Relaxed structures: LaTiNbO6

In LaTiNbO6, every Ti atom was replaced by Si, Ge or Zr. Each began in the structure of LaTiNbO6, and the atoms and the lattice relaxed within its symmetry.

LaTiNbO6 (P-31c), relaxed in PBEsol (our DFT code):
{"group": "P-31c", "cell": {"a": 5.192, "c": 10.249}, "sites": [["La", "2b", 0, 0, 0], ["Nb", "2d", "1/3", "2/3", 0.75], ["O", "12i", 0.0037, 0.3742, 0.1438], ["Ti", "2c", "1/3", "2/3", 0.25]]}

LaTiNbO6 (P-31c), relaxed in r2SCAN (our DFT code):
{"group": "P-31c", "cell": {"a": 5.216, "c": 10.323}, "sites": [["La", "2b", 0, 0, 0], ["Nb", "2d", "1/3", "2/3", 0.75], ["O", "12i", 0.0035, 0.3758, 0.1444], ["Ti", "2c", "1/3", "2/3", 0.25]]}

LaTiNbO6 (P-31c), relaxed in TM (VASP):
{"group": "P-31c", "cell": {"a": 5.225, "c": 10.281}, "sites": [["La", "2b", 0, 0, 0], ["Nb", "2d", "1/3", "2/3", 0.75], ["O", "12i", 0.003, 0.3751, 0.143], ["Ti", "2c", "1/3", "2/3", 0.25]]}

LaSiNbO6 (P-31c), relaxed in PBEsol (our DFT code):
{"group": "P-31c", "cell": {"a": 5.033, "c": 10.23}, "sites": [["La", "2b", 0, 0, 0], ["Nb", "2d", "1/3", "2/3", 0.75], ["O", "12i", 0.0266, 0.3914, 0.1484], ["Si", "2c", "1/3", "2/3", 0.25]]}

LaSiNbO6 (P-31c), relaxed in r2SCAN (our DFT code):
{"group": "P-31c", "cell": {"a": 5.043, "c": 10.3}, "sites": [["La", "2b", 0, 0, 0], ["Nb", "2d", "1/3", "2/3", 0.75], ["O", "12i", 0.0274, 0.3931, 0.1493], ["Si", "2c", "1/3", "2/3", 0.25]]}

LaSiNbO6 (P-31c), relaxed in TM (VASP):
{"group": "P-31c", "cell": {"a": 5.049, "c": 10.267}, "sites": [["La", "2b", 0, 0, 0], ["Nb", "2d", "1/3", "2/3", 0.75], ["O", "12i", 0.0276, 0.3929, 0.1482], ["Si", "2c", "1/3", "2/3", 0.25]]}

LaGeNbO6 (P-31c), relaxed in PBEsol (our DFT code):
{"group": "P-31c", "cell": {"a": 5.147, "c": 10.282}, "sites": [["Ge", "2c", "1/3", "2/3", 0.25], ["La", "2b", 0, 0, 0], ["Nb", "2d", "1/3", "2/3", 0.75], ["O", "12i", 0.0117, 0.3816, 0.1448]]}

LaGeNbO6 (P-31c), relaxed in r2SCAN (our DFT code):
{"group": "P-31c", "cell": {"a": 5.155, "c": 10.353}, "sites": [["Ge", "2c", "1/3", "2/3", 0.25], ["La", "2b", 0, 0, 0], ["Nb", "2d", "1/3", "2/3", 0.75], ["O", "12i", 0.0131, 0.3837, 0.1459]]}

LaGeNbO6 (P-31c), relaxed in TM (VASP):
{"group": "P-31c", "cell": {"a": 5.169, "c": 10.311}, "sites": [["Ge", "2c", "1/3", "2/3", 0.25], ["La", "2b", 0, 0, 0], ["Nb", "2d", "1/3", "2/3", 0.75], ["O", "12i", 0.0122, 0.3832, 0.1443]]}

LaZrNbO6 (P-31c), relaxed in HSE06 (our DFT code):
{"group": "P-31c", "cell": {"a": 5.398, "c": 10.214}, "sites": [["La", "2b", 0, 0, 0], ["Nb", "2d", "1/3", "2/3", 0.75], ["O", "12i", 0.0144, 0.3744, 0.643], ["Zr", "2c", "1/3", "2/3", 0.25]]}

LaZrNbO6 (P-31c), relaxed in PBEsol (our DFT code):
{"group": "P-31c", "cell": {"a": 5.39, "c": 10.126}, "sites": [["La", "2b", 0, 0, 0], ["Nb", "2d", "1/3", "2/3", 0.75], ["O", "12i", 0.0136, 0.3727, 0.6415], ["Zr", "2c", "1/3", "2/3", 0.25]]}

LaZrNbO6 (P-31c), relaxed in r2SCAN (our DFT code):
{"group": "P-31c", "cell": {"a": 5.418, "c": 10.201}, "sites": [["La", "2b", 0, 0, 0], ["Nb", "2d", "1/3", "2/3", 0.75], ["O", "12i", 0.0139, 0.3743, 0.6422], ["Zr", "2c", "1/3", "2/3", 0.25]]}

LaZrNbO6 (P-31c), relaxed in TM (VASP):
{"group": "P-31c", "cell": {"a": 5.422, "c": 10.144}, "sites": [["La", "2b", 0, 0, 0], ["Nb", "2d", "1/3", "2/3", 0.75], ["O", "12i", 0.0138, 0.3741, 0.6407], ["Zr", "2c", "1/3", "2/3", 0.25]]}

LaZrNbO6 (P-31c), held on the lattice of LaTiNbO6, relaxed in HSE06 (our DFT code):
{"group": "P-31c", "cell": {"a": 5.197, "c": 10.325}, "sites": [["La", "2b", 0, 0, 0], ["Nb", "2d", "1/3", "2/3", 0.75], ["O", "12i", 0.0135, 0.3725, 0.6412], ["Zr", "2c", "1/3", "2/3", 0.25]]}

LaZrNbO6 (P-31c), held on the lattice of LaTiNbO6, relaxed in PBEsol (our DFT code):
{"group": "P-31c", "cell": {"a": 5.192, "c": 10.249}, "sites": [["La", "2b", 0, 0, 0], ["Nb", "2d", "1/3", "2/3", 0.75], ["O", "12i", 0.0127, 0.3714, 0.6396], ["Zr", "2c", "1/3", "2/3", 0.25]]}

LaZrNbO6 (P-31c), held on the lattice of LaTiNbO6, relaxed in r2SCAN (our DFT code):
{"group": "P-31c", "cell": {"a": 5.216, "c": 10.323}, "sites": [["La", "2b", 0, 0, 0], ["Nb", "2d", "1/3", "2/3", 0.75], ["O", "12i", 0.013, 0.3726, 0.6404], ["Zr", "2c", "1/3", "2/3", 0.25]]}

LaZrNbO6 (P-31c), held on the lattice of LaTiNbO6, relaxed in TM (VASP):
{"group": "P-31c", "cell": {"a": 5.225, "c": 10.28}, "sites": [["La", "2b", 0, 0, 0], ["Nb", "2d", "1/3", "2/3", 0.75], ["O", "12i", 0.013, 0.373, 0.639], ["Zr", "2c", "1/3", "2/3", 0.25]]}
